Relaxed structures: NbW2

Films of NbW2 with (100) faces were cut to different thicknesses. Each has the bulk's composition, and bare surfaces. The in-plane lattice was held at the bulk's, and all atoms relaxed.

NbW2 (Cmmm), relaxed in r2SCAN:
{"group": "Cmmm", "cell": {"a": 3.202, "b": 13.598, "c": 4.54}, "sites": [["Nb", "4j", 0, 0.1643, 0.5], ["W", "2a", 0, 0, 0], ["W", "2c", 0, 0.5, 0.5], ["W", "4i", 0, 0.3334, 0]]}

NbW2 (Cmmm), relaxed in PBEsol:
{"group": "Cmmm", "cell": {"a": 3.183, "b": 13.521, "c": 4.513}, "sites": [["Nb", "4j", 0, 0.1646, 0.5], ["W", "2a", 0, 0, 0], ["W", "2c", 0, 0.5, 0.5], ["W", "4i", 0, 0.3334, 0]]}

The (100) surface of NbW2 (Cmmm), 4.8 Å film, relaxed in r2SCAN:
18
Lattice="4.5397 0 0 0 13.5979 0 0 0 16.1836" pbc="T T F"
Nb 2.27 4.871 6.469
W 0 6.799 6.544
Nb 2.27 8.727 6.469
W 2.27 0 6.85
W 0 2.313 6.816
W 0 11.285 6.816
W 0 0 8.092
Nb 2.27 2.449 8.092
W 0 4.685 8.092
W 2.27 6.799 8.092
W 0 8.913 8.092
Nb 2.27 11.149 8.092
W 2.27 0 9.334
W 0 2.313 9.367
W 0 11.285 9.367
W 0 6.799 9.64
Nb 2.27 4.871 9.714
Nb 2.27 8.727 9.714

The (100) surface of NbW2 (Cmmm), 4.8 Å film, relaxed in PBEsol:
18
Lattice="4.5134 0 0 0 13.5203 0 0 0 16.1836" pbc="T T F"
Nb 2.257 4.808 6.5
Nb 2.257 8.712 6.5
W 0 6.76 6.558
W 2.257 0 6.836
W 0 2.289 6.804
W 0 11.231 6.804
W 0 0 8.092
Nb 2.257 2.428 8.092
W 0 4.643 8.092
W 2.257 6.76 8.092
W 0 8.877 8.092
Nb 2.257 11.092 8.092
W 2.257 0 9.348
W 0 2.289 9.38
W 0 11.231 9.38
W 0 6.76 9.626
Nb 2.257 4.808 9.683
Nb 2.257 8.712 9.683

The (100) surface of NbW2 (Cmmm), 6.4 Å film, relaxed in r2SCAN:
24
Lattice="4.5397 0 0 0 13.5979 0 0 0 17.7755" pbc="T T F"
Nb 2.27 5.045 6.422
Nb 2.27 8.553 6.422
W 0 6.799 6.539
W 2.27 0 6.672
W 0 2.359 6.673
W 0 11.239 6.673
W 0 0 7.987
Nb 2.27 2.298 7.996
W 0 4.547 8.037
W 0 9.051 8.037
Nb 2.27 11.3 7.996
W 2.27 6.799 8.231
W 2.27 0 9.544
W 0 2.252 9.739
W 0 11.346 9.739
Nb 2.27 4.501 9.78
W 0 6.799 9.788
Nb 2.27 9.097 9.78
W 0 4.44 11.102
W 2.27 6.799 11.103
W 0 9.158 11.102
W 0 0 11.236
Nb 2.27 1.754 11.353
Nb 2.27 11.844 11.353

The (100) surface of NbW2 (Cmmm), 6.4 Å film, relaxed in PBEsol:
24
Lattice="4.5134 0 0 0 13.5203 0 0 0 17.7755" pbc="T T F"
Nb 2.257 4.999 6.449
Nb 2.257 8.521 6.449
W 0 6.76 6.56
W 2.257 0 6.668
W 0 2.342 6.68
W 0 11.178 6.68
W 0 0 7.987
Nb 2.257 2.292 7.996
Nb 2.257 11.228 7.996
W 0 4.52 8.052
W 0 9 8.052
W 2.257 6.76 8.248
W 2.257 0 9.527
W 0 2.24 9.724
W 0 11.28 9.724
Nb 2.257 4.468 9.779
W 0 6.76 9.788
Nb 2.257 9.052 9.779
W 0 4.418 11.096
W 2.257 6.76 11.108
W 0 9.102 11.096
W 0 0 11.216
Nb 2.257 1.761 11.326
Nb 2.257 11.759 11.326

The (100) surface of NbW2 (Cmmm), 8.0 Å film, relaxed in r2SCAN:
30
Lattice="4.5397 0 0 0 13.5979 0 0 0 19.3673" pbc="T T F"
Nb 2.27 4.867 6.479
Nb 2.27 8.73 6.479
W 2.27 0 6.602
W 0 1.929 6.625
W 0 6.799 6.63
W 0 11.669 6.625
Nb 2.27 2.253 8.024
W 0 4.527 8.025
W 0 9.071 8.025
Nb 2.27 11.345 8.024
W 2.27 6.799 8.134
W 0 0 8.17
W 2.27 0 9.684
W 0 2.312 9.684
Nb 2.27 4.55 9.684
W 0 6.799 9.684
Nb 2.27 9.048 9.684
W 0 11.286 9.684
W 0 0 11.197
W 2.27 6.799 11.233
Nb 2.27 2.253 11.343
W 0 4.527 11.343
W 0 9.071 11.343
Nb 2.27 11.345 11.343
W 0 1.929 12.742
W 0 6.799 12.737
W 0 11.669 12.742
W 2.27 0 12.766
Nb 2.27 4.867 12.888
Nb 2.27 8.73 12.888

The (100) surface of NbW2 (Cmmm), 8.0 Å film, relaxed in PBEsol:
30
Lattice="4.5134 0 0 0 13.5203 0 0 0 19.3673" pbc="T T F"
Nb 2.257 4.824 6.499
Nb 2.257 8.696 6.499
W 0 6.76 6.641
W 2.257 0 6.661
W 0 2.038 6.681
W 0 11.483 6.681
Nb 2.257 2.256 8.038
W 0 4.497 8.035
W 0 9.023 8.035
Nb 2.257 11.264 8.038
W 0 0 8.143
W 2.257 6.76 8.143
W 2.257 0 9.684
W 0 2.282 9.684
Nb 2.257 4.524 9.684
W 0 6.76 9.684
Nb 2.257 8.996 9.684
W 0 11.239 9.684
W 0 0 11.224
W 2.257 6.76 11.224
Nb 2.257 2.256 11.329
W 0 4.497 11.332
W 0 9.023 11.332
Nb 2.257 11.264 11.329
W 2.257 0 12.706
W 0 2.038 12.686
W 0 6.76 12.727
W 0 11.483 12.686
Nb 2.257 4.824 12.869
Nb 2.257 8.696 12.869

The (100) surface of NbW2 (Cmmm), 9.6 Å film, relaxed in r2SCAN:
36
Lattice="4.5397 0 0 0 13.5979 0 0 0 20.9591" pbc="T T F"
W 2.27 0 6.497
W 0 1.723 6.545
Nb 2.27 4.805 6.467
Nb 2.27 8.793 6.467
W 0 11.875 6.545
W 0 6.799 6.647
Nb 2.27 2.21 8.045
W 0 4.5 8
W 0 9.098 8
Nb 2.27 11.387 8.045
W 2.27 6.799 8.083
W 0 0 8.281
Nb 2.27 4.553 9.615
W 0 6.799 9.637
Nb 2.27 9.045 9.615
W 2.27 0 9.725
W 0 2.302 9.704
W 0 11.296 9.704
W 2.27 6.799 11.234
W 0 0 11.322
Nb 2.27 2.246 11.344
W 0 4.497 11.255
W 0 9.101 11.255
Nb 2.27 11.352 11.344
W 0 6.799 12.678
W 2.27 0 12.876
Nb 2.27 4.589 12.914
Nb 2.27 9.009 12.914
W 0 2.299 12.959
W 0 11.299 12.959
W 0 0 14.312
W 0 5.076 14.414
W 0 8.522 14.414
Nb 2.27 1.994 14.492
W 2.27 6.799 14.462
Nb 2.27 11.604 14.492

The (100) surface of NbW2 (Cmmm), 9.6 Å film, relaxed in PBEsol:
36
Lattice="4.5134 0 0 0 13.5203 0 0 0 20.9591" pbc="T T F"
W 2.257 0 6.53
Nb 2.257 4.772 6.495
Nb 2.257 8.748 6.495
W 0 1.753 6.581
W 0 11.767 6.581
W 0 6.76 6.662
W 0 4.468 8.016
W 0 9.052 8.016
Nb 2.257 2.211 8.061
W 2.257 6.76 8.104
Nb 2.257 11.309 8.061
W 0 0 8.282
Nb 2.257 4.525 9.622
W 0 6.76 9.643
Nb 2.257 8.996 9.622
W 2.257 0 9.722
W 0 2.287 9.705
W 0 11.233 9.705
W 2.257 6.76 11.237
W 0 0 11.317
Nb 2.257 2.236 11.337
W 0 4.473 11.254
W 0 9.047 11.254
Nb 2.257 11.285 11.337
W 0 6.76 12.677
W 2.257 0 12.855
W 0 2.292 12.943
Nb 2.257 4.549 12.898
Nb 2.257 8.972 12.898
W 0 11.228 12.943
W 0 0 14.297
W 0 5.007 14.378
W 2.257 6.76 14.429
W 0 8.513 14.378
Nb 2.257 1.988 14.465
Nb 2.257 11.532 14.465
